Relaxed structures: MnAlGe

The amount of Co in MnAlGe was varied, by putting it in place of one Al atom in cells of 24 and 12 atoms. In each cell the atoms and the lattice relaxed.

MnAlGe (P4/nmm), spin-polarized, relaxed in LDA (VASP):
{"group": "P4/nmm", "origin": 2, "cell": {"a": 3.845, "c": 5.729}, "sites": [["Al", "2c", 0.25, 0.25, 0.7102], ["Ge", "2c", 0.25, 0.25, 0.2706], ["Mn", "2a", 0.25, 0.75, 0]]}

Co substituting for Al in MnAlGe (P4/nmm), 12.5% Co, spin-polarized, relaxed in r2SCAN (our DFT code):
{"group": "I4mm", "cell": {"a": 7.661, "c": 11.968}, "sites": [["Al", "2a", 0, 0, 0.6525], ["Al", "4b", 0, 0.5, 0.1509], ["Al", "8c", 0.2482, 0.2482, 0.3504], ["Co", "2a", 0, 0, 0.1382], ["Ge", "2a", 0, 0, 0.3512], ["Ge", "2a", 0, 0, 0.8615], ["Ge", "4b", 0, 0.5, 0.3602], ["Ge", "8c", 0.2436, 0.2436, 0.1422], ["Mn", "8d", 0, 0.2476, 0.5012], ["Mn", "8d", 0, 0.2527, 0.9999]]}

Co substituting for Al in MnAlGe (P4/nmm), 12.5% Co, spin-polarized, relaxed in PBEsol (our DFT code):
{"group": "I4mm", "cell": {"a": 7.628, "c": 11.7}, "sites": [["Al", "2a", 0, 0, 0.6498], ["Al", "4b", 0, 0.5, 0.1479], ["Al", "8c", 0.2493, 0.2493, 0.353], ["Co", "2a", 0, 0, 0.1377], ["Ge", "2a", 0, 0, 0.3533], ["Ge", "2a", 0, 0, 0.8644], ["Ge", "4b", 0, 0.5, 0.3632], ["Ge", "8c", 0.2408, 0.2408, 0.1396], ["Mn", "8d", 0, 0.2479, 0.5012], ["Mn", "8d", 0, 0.2514, 0.9994]]}

Co substituting for Al in MnAlGe (P4/nmm), 12.5% Co, spin-polarized, relaxed in r2SCAN+rVV10 (our DFT code):
{"group": "I4mm", "cell": {"a": 7.634, "c": 11.942}, "sites": [["Al", "2a", 0, 0, 0.6526], ["Al", "4b", 0, 0.5, 0.1509], ["Al", "8c", 0.2483, 0.2483, 0.3503], ["Co", "2a", 0, 0, 0.1386], ["Ge", "2a", 0, 0, 0.3512], ["Ge", "2a", 0, 0, 0.8616], ["Ge", "4b", 0, 0.5, 0.3602], ["Ge", "8c", 0.2435, 0.2435, 0.1422], ["Mn", "8d", 0, 0.2478, 0.5011], ["Mn", "8d", 0, 0.2526, 0.9999]]}

Co substituting for Al in MnAlGe (P4/nmm), 12.5% Co, spin-polarized, relaxed in HSE06 (our DFT code) (doubtful):
{"group": "I4mm", "cell": {"a": 8.09, "c": 12.036}, "sites": [["Al", "2a", 0, 0, 0.6573], ["Al", "4b", 0, 0.5, 0.1534], ["Al", "8c", 0.2492, 0.2492, 0.3478], ["Co", "2a", 0, 0, 0.1366], ["Ge", "2a", 0, 0, 0.3497], ["Ge", "2a", 0, 0, 0.8647], ["Ge", "4b", 0, 0.5, 0.3614], ["Ge", "8c", 0.2456, 0.2456, 0.1411], ["Mn", "8d", 0, 0.2469, 0.5006], ["Mn", "8d", 0, 0.2518, 0.001]]}

Co substituting for Al in MnAlGe (P4/nmm), 25% Co, spin-polarized, relaxed in r2SCAN (our DFT code):
12
Lattice="-3.8063 3.8063 0 -3.8063 -3.8063 0 3.8063 0 5.9873" pbc="T T T"
Mn -1.903 -1.891 0.011
Mn -3.794 0 0.011
Mn -0.013 0 0.011
Mn -1.903 1.891 0.011
Ge -3.806 -1.903 1.705
Co -5.709 0 1.717
Ge -3.806 1.903 1.705
Al -1.903 0 1.821
Al 0 -1.903 4.194
Ge 1.903 0 4.234
Al 0 1.903 4.194
Ge -1.903 0 4.336

Co substituting for Al in MnAlGe (P4/nmm), 25% Co, spin-polarized, relaxed in PBEsol (our DFT code):
12
Lattice="-3.7814 3.7814 0 -3.7814 -3.7814 0 3.7814 0 5.8616" pbc="T T T"
Mn -1.891 -1.873 0.01
Mn -3.764 0 0.01
Mn -0.018 0 0.01
Mn -1.891 1.873 0.01
Ge -3.781 -1.891 1.642
Ge -3.781 1.891 1.642
Co -5.672 0 1.655
Al -1.891 0 1.766
Al 0 -1.891 4.132
Al 0 1.891 4.132
Ge 1.891 0 4.152
Ge -1.891 0 4.287

Co substituting for Al in MnAlGe (P4/nmm), 25% Co, spin-polarized, relaxed in LDA (VASP):
12
Lattice="-3.7641 3.7641 0 -3.7641 -3.7641 0 3.7641 0 5.7706" pbc="T T T"
Mn -1.882 -1.883 0.014
Mn -3.765 0 0.014
Mn 0.001 0 0.014
Mn -1.882 1.883 0.014
Ge -3.764 -1.882 1.607
Co -5.646 0 1.624
Ge -3.764 1.882 1.607
Al -1.882 0 1.698
Al 0 -1.882 4.086
Ge 1.882 0 4.109
Al 0 1.882 4.086
Ge -1.882 0 4.209

Co substituting for Al in MnAlGe (P4/nmm), 25% Co, spin-polarized, relaxed in r2SCAN+rVV10 (our DFT code):
12
Lattice="-3.7924 3.7924 0 -3.7924 -3.7924 0 3.7924 0 5.9749" pbc="T T T"
Mn -1.896 -1.884 0.01
Mn -3.78 0 0.01
Mn -0.012 0 0.01
Mn -1.896 1.884 0.01
Ge -3.792 -1.896 1.701
Co -5.689 0 1.718
Ge -3.792 1.896 1.701
Al -1.896 0 1.819
Al 0 -1.896 4.183
Ge 1.896 0 4.225
Al 0 1.896 4.183
Ge -1.896 0 4.327

Co substituting for Al in MnAlGe (P4/nmm), 25% Co, spin-polarized, relaxed in HSE06 (our DFT code) (doubtful):
12
Lattice="-4.0161 4.0161 0 -4.0161 -4.0161 0 4.0161 0 6.0072" pbc="T T T"
Mn -2.008 -2.008 0.018
Mn -4.016 0 0.018
Mn 0 0 0.018
Mn -2.008 2.008 0.018
Ge -4.016 -2.008 1.692
Co -6.024 0 1.734
Ge -4.016 2.008 1.692
Al -2.008 0 1.853
Al 0 -2.008 4.171
Al 0 2.008 4.171
Ge -2.008 0 4.345
Ge 2.008 0 4.303
